Crystal record: La5Ag4Si (P4/mmm)

La5Ag4Si was modelled from La5Ag4Al (P4/mmm) by replacing Al by Si.

We optimised the atoms and lattice with plane-wave r2SCAN in VASP, keeping the symmetry. We then ran OFR2 (VASP) on the result. For comparison we relaxed it with PBEsol (VASP) and the machine-learned potential PET-OMAD-S.

Computing times, on virtual CPUs of a shared Intel Xeon server
Method | k-points | One run
r2SCAN (VASP) | 8×8×2 | 5.6 min on 8 CPUs
PBEsol (VASP) | 8×8×2 | 4.1 min on 2 CPUs
OFR2 (VASP) | 8×8×2 | 11 min on 2 CPUs
PET-OMAD-S | n/a | under 1 s on 1 CPU
One run is the wall time to compute the 10-atom cell from scratch, at fixed geometry with those k-points, plus any analysis of its bands, orbitals and charges, which differs between methods.

OFR2 is an orbital-free form of r2SCAN, made for metals, which takes the density's Laplacian in place of the kinetic energy density. The density of states is a broadened average over interpolated bands, and can be 20% or more from the value at the Fermi level itself.

Formation energy (eV/atom): r2SCAN gives −0.350, PBEsol gives −0.301, PET-OMAD-S gives −0.429
Volume per atom (Å³): r2SCAN gives 27.34, PBEsol gives 25.97, PET-OMAD-S gives 26.01
Bulk modulus (GPa): PET-OMAD-S gives 57
Density of states at E_F (states/eV per atom): r2SCAN gives 0.83, PBEsol gives 1.00, OFR2 gives 0.93

It has no band gap in r2SCAN.

At 0 K, PET-OMAD-S finds it unstable, with imaginary vibration in a supercell of 40 atoms (down to 25i cm⁻¹).

The crystal is tetragonal (P4/mmm). Its primitive cell in extended XYZ format, in Å:
10
Lattice="3.8386 0 0 0 3.8386 0 0 0 18.5533" pbc="T T T"
Si 1.919 1.919 9.277
Ag 1.919 1.919 1.872
Ag 1.919 1.919 16.681
Ag 1.919 1.919 5.633
Ag 1.919 1.919 12.92
La 0 0 0
La 0 0 3.796
La 0 0 14.757
La 0 0 7.671
La 0 0 10.883